Relaxed structures: BAl3N4

In BAl3N4, one B atom in 4 was replaced by Si, Co or Hg. All runs used one cell of 32 atoms, in which the atoms and the lattice relaxed.

BAl3N4 (P-43m), relaxed in LDA (GPAW):
{"group": "P-43m", "cell": {"a": 4.168}, "sites": [["Al", "3c", 0, 0.5, 0.5], ["B", "1a", 0, 0, 0], ["N", "4e", 0.2266, 0.2266, 0.2266]]}

Si substituting for B in BAl3N4 (P-43m), 1 in 4, relaxed in LDA (GPAW):
{"group": "I-43m", "cell": {"a": 8.4}, "sites": [["Al", "24g", 0.0015, 0.2538, 0.2538], ["B", "6b", 0, 0, 0.5], ["N", "8c", 0.1219, 0.1219, 0.8781], ["N", "24g", 0.1122, 0.1122, 0.3864], ["Si", "2a", 0, 0, 0]]}

Co substituting for B in BAl3N4 (P-43m), 1 in 4, spin-polarized, relaxed in LDA (GPAW):
{"group": "I-43m", "cell": {"a": 8.43}, "sites": [["Al", "24g", 0.0012, 0.2546, 0.2546], ["B", "6b", 0, 0, 0.5], ["Co", "2a", 0, 0, 0], ["N", "8c", 0.1316, 0.1316, 0.8684], ["N", "24g", 0.1113, 0.1113, 0.3869]]}

Hg substituting for B in BAl3N4 (P-43m), 1 in 4, spin-polarized, relaxed in LDA (GPAW):
{"group": "I-43m", "cell": {"a": 8.499}, "sites": [["Al", "24g", 0.0017, 0.2576, 0.2576], ["B", "6b", 0, 0, 0.5], ["Hg", "2a", 0, 0, 0], ["N", "8c", 0.1501, 0.1501, 0.8499], ["N", "24g", 0.1092, 0.1092, 0.3872]]}
